Relaxed structures: MgCd7Te8

In MgCd7Te8, every Cd atom was replaced by Zn or Hg. Each began in the structure of MgCd7Te8, and the atoms and the lattice relaxed within its symmetry.

MgCd7Te8 (I-42m), relaxed in r2SCAN (VASP):
{"group": "I-42m", "cell": {"a": 6.546, "c": 26.173}, "sites": [["Cd", "2a", 0, 0, 0], ["Cd", "4e", 0, 0, 0.2502], ["Cd", "8h", 0, 0.5, 0.1244], ["Mg", "2b", 0, 0, 0.5], ["Te", "8i", 0.2469, 0.2469, 0.4385], ["Te", "8i", 0.2496, 0.2496, 0.1872]]}

MgCd7Te8 (I-42m), relaxed in PBEsol (VASP):
{"group": "I-42m", "cell": {"a": 6.488, "c": 25.93}, "sites": [["Cd", "2a", 0, 0, 0], ["Cd", "4e", 0, 0, 0.2501], ["Cd", "8h", 0, 0.5, 0.1247], ["Mg", "2b", 0, 0, 0.5], ["Te", "8i", 0.2483, 0.2483, 0.4381], ["Te", "8i", 0.2498, 0.2498, 0.1873]]}

MgZn7Te8 (I-42m), relaxed in PBEsol (VASP):
{"group": "I-42m", "cell": {"a": 6.115, "c": 24.468}, "sites": [["Mg", "2b", 0, 0, 0.5], ["Te", "8i", 0.241, 0.241, 0.9344], ["Te", "8i", 0.2473, 0.2473, 0.6885], ["Zn", "2a", 0, 0, 0], ["Zn", "4e", 0, 0, 0.2486], ["Zn", "8h", 0, 0.5, 0.127]]}

MgHg7Te8 (I-42m), relaxed in PBEsol (VASP):
{"group": "I-42m", "cell": {"a": 6.51, "c": 26.016}, "sites": [["Hg", "2a", 0, 0, 0], ["Hg", "4e", 0, 0, 0.2503], ["Hg", "8h", 0, 0.5, 0.1247], ["Mg", "2b", 0, 0, 0.5], ["Te", "8i", 0.2483, 0.2483, 0.4381], ["Te", "8i", 0.2496, 0.2496, 0.1873]]}

MgHg7Te8 (I-42m), held on the lattice of MgCd7Te8, relaxed in r2SCAN (VASP):
{"group": "I-42m", "cell": {"a": 6.547, "c": 26.177}, "sites": [["Hg", "2a", 0, 0, 0], ["Hg", "4e", 0, 0, 0.2509], ["Hg", "8h", 0, 0.5, 0.1245], ["Mg", "2b", 0, 0, 0.5], ["Te", "8i", 0.2468, 0.2468, 0.4386], ["Te", "8i", 0.2487, 0.2487, 0.1872]]}

MgHg7Te8 (I-42m), held on the lattice of MgCd7Te8, relaxed in PBEsol (VASP):
{"group": "I-42m", "cell": {"a": 6.488, "c": 25.93}, "sites": [["Hg", "2a", 0, 0, 0], ["Hg", "4e", 0, 0, 0.2504], ["Hg", "8h", 0, 0.5, 0.1247], ["Mg", "2b", 0, 0, 0.5], ["Te", "8i", 0.2481, 0.2481, 0.4382], ["Te", "8i", 0.2495, 0.2495, 0.1873]]}
